Relaxed structures: Ge2C

Films of Ge2C with (110) faces were cut to different thicknesses. Each has the bulk's composition, and bare surfaces. The in-plane lattice was held at the bulk's, and all atoms relaxed.

The (110) surface of Ge2C (I41/amd), 3.7 Å film, relaxed in r2SCAN:
9
Lattice="7.9262 -0.0146 0 -1.5196 4.6815 0 0 0 15.4519" pbc="T T F"
Ge 6.675 1.068 6.617
C 3.203 2.333 6.624
Ge -0.268 3.599 6.617
C 0 0 7.726
Ge 4.37 1.418 7.726
Ge 2.037 3.249 7.726
C 3.963 -0.007 8.828
Ge 0.377 1.611 8.834
Ge 6.029 3.056 8.834

The (110) surface of Ge2C (I41/amd), 3.7 Å film, relaxed in PBEsol:
9
Lattice="7.9398 -0.0011 0 -1.5142 4.665 0 0 0 15.4519" pbc="T T F"
Ge 6.683 1.083 6.624
C 3.213 2.332 6.601
Ge -0.258 3.58 6.624
C 0 0 7.726
Ge 4.364 1.417 7.726
Ge 2.061 3.247 7.726
Ge 0.38 1.616 8.828
Ge 6.046 3.048 8.828
C 3.97 -0.001 8.851

The (110) surface of Ge2C (I41/amd), 7.4 Å film, relaxed in r2SCAN:
18
Lattice="7.9262 -0.0146 0 -1.5196 4.6815 0 0 0 19.1298" pbc="T T F"
Ge 6.78 0.942 6.471
Ge -0.373 3.725 6.471
C 3.203 2.333 6.976
Ge 4.61 1.372 7.662
Ge 1.797 3.294 7.662
C 0 0 7.868
C 3.963 -0.007 9.004
Ge 0.606 1.49 8.956
Ge 5.801 3.176 8.956
C -0.76 2.341 10.125
Ge 2.598 0.843 10.174
Ge 3.809 3.824 10.174
C 3.203 2.333 11.262
Ge 6.519 0.946 11.467
Ge -0.113 3.721 11.467
C 0 0 12.154
Ge 4.349 1.377 12.659
Ge 2.057 3.29 12.659

The (110) surface of Ge2C (I41/amd), 7.4 Å film, relaxed in PBEsol:
18
Lattice="7.9398 -0.0011 0 -1.5142 4.665 0 0 0 19.1298" pbc="T T F"
Ge 6.805 0.957 6.477
Ge -0.38 3.706 6.477
C 3.213 2.332 6.979
Ge 4.625 1.371 7.662
Ge 1.8 3.293 7.662
C 0 0 7.877
C 3.97 -0.001 8.997
Ge 0.603 1.49 8.96
Ge 5.822 3.174 8.96
C -0.757 2.332 10.133
Ge 2.61 0.842 10.169
Ge 3.816 3.822 10.169
C 3.213 2.332 11.253
Ge 6.527 0.96 11.468
Ge -0.102 3.704 11.468
C 0 0 12.151
Ge 4.347 1.373 12.653
Ge 2.078 3.29 12.653

The (110) surface of Ge2C (I41/amd), 11.0 Å film, relaxed in r2SCAN:
27
Lattice="7.9262 -0.0146 0 -1.5196 4.6815 0 0 0 22.8077" pbc="T T F"
Ge 6.785 0.937 6.498
Ge -0.379 3.73 6.498
C 3.203 2.333 7.016
Ge 4.608 1.348 7.651
Ge 1.799 3.319 7.651
C 0 0 7.943
Ge 0.61 1.536 8.962
Ge 5.796 3.131 8.962
C 3.963 -0.007 9.065
Ge 2.561 0.874 10.172
C -0.76 2.341 10.216
Ge 3.845 3.793 10.172
Ge 6.526 0.825 11.404
C 3.203 2.333 11.404
Ge -0.12 3.842 11.404
C 0 0 12.592
Ge 4.58 1.529 12.635
Ge 1.827 3.138 12.635
C 3.963 -0.007 13.743
Ge 0.636 1.456 13.846
Ge 5.77 3.211 13.846
C -0.76 2.341 14.865
Ge 2.645 0.711 15.157
Ge 3.761 3.956 15.157
C 3.203 2.333 15.792
Ge 6.802 0.886 16.31
Ge -0.395 3.781 16.31

The (110) surface of Ge2C (I41/amd), 11.0 Å film, relaxed in PBEsol:
27
Lattice="7.9398 -0.0011 0 -1.5142 4.665 0 0 0 22.8077" pbc="T T F"
Ge 6.813 0.948 6.511
Ge -0.388 3.716 6.511
C 3.213 2.332 7.022
Ge 4.62 1.343 7.655
Ge 1.805 3.321 7.655
C 0 0 7.964
Ge 0.607 1.54 8.971
Ge 5.818 3.124 8.971
C 3.97 -0.001 9.069
Ge 2.574 0.881 10.172
C -0.757 2.332 10.228
Ge 3.852 3.783 10.172
Ge 6.543 0.835 11.404
C 3.213 2.332 11.404
Ge -0.117 3.829 11.404
C 0 0 12.58
Ge 4.582 1.533 12.635
Ge 1.843 3.131 12.635
C 3.97 -0.001 13.739
Ge 0.639 1.443 13.837
Ge 5.786 3.221 13.837
C -0.757 2.332 14.844
Ge 2.655 0.705 15.153
Ge 3.771 3.959 15.153
C 3.213 2.332 15.786
Ge 6.828 0.902 16.296
Ge -0.402 3.762 16.296

The (110) surface of Ge2C (I41/amd), 14.7 Å film, relaxed in r2SCAN:
36
Lattice="7.9262 -0.0146 0 -1.5196 4.6815 0 0 0 26.4855" pbc="T T F"
Ge 6.783 0.946 6.532
Ge -0.377 3.721 6.532
C 3.203 2.333 6.999
Ge 4.593 1.346 7.651
Ge 1.813 3.321 7.651
C 0 0 7.972
Ge 0.605 1.557 8.965
Ge 5.802 3.11 8.965
C 3.963 -0.007 9.086
Ge 2.555 0.898 10.171
C -0.76 2.341 10.246
Ge 3.852 3.769 10.171
Ge 6.531 0.785 11.393
Ge -0.124 3.882 11.393
C 3.203 2.333 11.457
C 0 0 12.635
Ge 4.617 1.485 12.631
Ge 1.789 3.182 12.631
C 3.963 -0.007 13.85
Ge 0.654 1.493 13.855
Ge 5.752 3.174 13.855
C -0.76 2.341 15.029
Ge 2.568 0.792 15.092
Ge 3.839 3.875 15.092
C 3.203 2.333 16.24
Ge 6.518 0.891 16.314
Ge -0.111 3.776 16.314
C 0 0 17.399
Ge 4.568 1.55 17.52
Ge 1.838 3.117 17.52
C 3.963 -0.007 18.513
Ge 0.63 1.353 18.835
Ge 5.777 3.314 18.835
C -0.76 2.341 19.486
Ge 2.82 0.953 19.954
Ge 3.587 3.714 19.954

The (110) surface of Ge2C (I41/amd), 14.7 Å film, relaxed in PBEsol:
36
Lattice="7.9398 -0.0011 0 -1.5142 4.665 0 0 0 26.4855" pbc="T T F"
Ge 6.811 0.956 6.555
Ge -0.386 3.708 6.555
C 3.213 2.332 7.008
Ge 4.604 1.34 7.661
Ge 1.822 3.324 7.661
C 0 0 8.005
Ge 0.6 1.565 8.981
Ge 5.825 3.099 8.981
C 3.97 -0.001 9.099
Ge 2.567 0.909 10.176
Ge 3.859 3.755 10.176
C -0.757 2.332 10.272
Ge 6.551 0.789 11.398
Ge -0.125 3.875 11.398
C 3.213 2.332 11.467
C 0 0 12.639
Ge 4.621 1.485 12.633
Ge 1.805 3.179 12.633
C 3.97 -0.001 13.846
Ge 0.651 1.486 13.853
Ge 5.775 3.178 13.853
C -0.757 2.332 15.019
Ge 2.581 0.79 15.088
Ge 3.845 3.874 15.088
C 3.213 2.332 16.214
Ge 6.537 0.908 16.31
Ge -0.111 3.756 16.31
C 0 0 17.386
Ge 4.57 1.565 17.505
Ge 1.856 3.099 17.505
C 3.97 -0.001 18.48
Ge 0.634 1.34 18.825
Ge 5.792 3.324 18.825
C -0.757 2.332 19.477
Ge 2.842 0.956 19.93
Ge 3.584 3.708 19.93
